Zr3VCN3 (P4/mmm)

This crystal was built from Ti3HfCN3 (P4/mmm; itself made from TiN by substitution) by replacing Ti by Zr, then replacing Hf by V.

How was it computed?
The geometry is from r2SCAN (our DFT code, 500 eV cutoff) under symmetry constraints. Values from PBEsol (our DFT code) follow a separate relaxation.

Computing times, on virtual CPUs of a shared AMD EPYC server
Method | k-points | One run
r2SCAN (our DFT code) | 8×8×8 | 67 s on 1 CPU
r2SCAN (VASP) | 8×8×8 | not given
PBEsol (our DFT code) | 8×8×8 | 34 s on 1 CPU
r2SCAN+SOC (VASP) | 8×8×8 | not given
MS-PBEl (VASP) | 8×8×8 | not given
r2SCAN (our DFT code, second run) | 8×8×8 | 47 s on 1 CPU
PBEsol+DMFT (w2dynamics) | 10×10×10 | not given
One run is the wall time to compute the 8-atom cell from scratch, at fixed geometry with those k-points, plus any analysis of its bands, orbitals and charges, which differs between methods. DMFT's k-points and times are for primitive cells, which can have fewer atoms, and one run covers its bands and all the iterations of its loop.

r2SCAN tends to overstate a metal's moments. The formation energy's elemental references include diamond-cubic C. Bulk Zr3VCN3 was computed with parallel spins. At its relaxed geometry under PBEsol, the lower of two antiparallel starts ends about 65 meV per magnetic atom lower, so the moment, gap and stability given are not the ground state's. That test may not hold for r2SCAN, which finds much larger moments.

Where are the atoms?
{"space_group": "P4/mmm (No. 123)", "abc_angstrom": [4.562, 4.562, 4.497], "angles": [90, 90, 90], "sites": [["C", "1b", 0, 0, 0.5], ["N", "1d", 0.5, 0.5, 0.5], ["N", "2f", 0, 0.5, 0], ["Zr", "2e", 0, 0.5, 0.5], ["Zr", "1c", 0.5, 0.5, 0], ["V", "1a", 0, 0, 0]]}

What does the calculation predict?
Property | Method and value
Formation energy (eV/atom) | r2SCAN gives −1.533, PBEsol gives −1.437
Spin moment per atom (μB) | r2SCAN gives 0.24, PBEsol gives 0.14
Volume per atom (Å³) | r2SCAN gives 11.70, PBEsol gives 11.31
Bulk modulus (GPa) | PBEsol gives 259

It has no band gap in r2SCAN, and the states at the Fermi level are mainly V d and Zr d. The hybrid HSE06 in our DFT code has no result, as its electronic state failed the program's own checks. The hybrid HSE06 in the program VASP has no result, as it failed a test of convergence. Dynamical mean-field theory (PBEsol+DMFT in w2dynamics; U = 5.8 eV and J = 0.64 eV on V d; a static U of 6 eV on N p) describes the paramagnet at 600 K. Such results depend on U and J, and some true Mott insulators stay metals. The paramagnet is a bad metal, in which d electrons of V scatter too strongly to form quasiparticles, so it has no mass enhancement. It has unscreened d moments of up to 2.1 μB.

What is known of its stability?
At 0 K, PBEsol finds no imaginary vibration at the zone centre.